Relaxed structures: Ga4N2PAs

One point defect at a time was put into Ga4N2PAs: N vacancy (site 2 of 2); Ga vacancy (next to 3 As and 1 P). The perfect cell has 32 atoms. Its lattice was held, and the atoms relaxed.

A neutral N vacancy (site 2 of 2) in Ga4N2PAs (P3m1), 32-atom cell, relaxed in PBE (VASP):
{"group": "P3m1", "cell": {"a": 7.194, "c": 11.919}, "sites": [["As", "1a", 0, 0, 0.4121], ["As", "3d", 0.5027, 0.0053, 0.4186], ["Ga", "1a", 0, 0, 0.2006], ["Ga", "1a", 0, 0, 0.8424], ["Ga", "1b", "1/3", "2/3", 0.5086], ["Ga", "1b", "1/3", "2/3", 0.9958], ["Ga", "3d", 0.0013, 0.5007, 0.2053], ["Ga", "3d", 0.3261, 0.1631, 0.5165], ["Ga", "3d", 0.3521, 0.176, 0.9916], ["Ga", "3d", 0.5017, 0.0035, 0.7825], ["N", "1b", "1/3", "2/3", 0.162], ["N", "3d", 0, 0.5, 0.9499], ["N", "3d", 0.3333, 0.1667, 0.1584], ["P", "1b", "1/3", "2/3", 0.7045], ["P", "3d", 0.3104, 0.1552, 0.7147]]}

A neutral Ga vacancy (next to 3 As and 1 P) in Ga4N2PAs (P3m1), 32-atom cell, relaxed in PBE (VASP):
{"group": "P3m1", "cell": {"a": 7.194, "c": 11.919}, "sites": [["As", "1c", "2/3", "1/3", 0.4174], ["As", "3d", 0.1357, 0.2715, 0.4224], ["Ga", "1a", 0, 0, 0.9998], ["Ga", "1c", "2/3", "1/3", 0.2067], ["Ga", "1c", "2/3", "1/3", 0.7856], ["Ga", "3d", 0.0021, 0.501, 0.9997], ["Ga", "3d", 0.0127, 0.5064, 0.5073], ["Ga", "3d", 0.1593, 0.3185, 0.7881], ["Ga", "3d", 0.1659, 0.3318, 0.2126], ["N", "1a", 0, 0, 0.1633], ["N", "1c", "2/3", "1/3", 0.9525], ["N", "3d", 0.167, 0.3341, 0.9544], ["N", "3d", 0.5003, 0.0007, 0.165], ["P", "1a", 0, 0, 0.69], ["P", "3d", 0.0046, 0.5023, 0.7058]]}
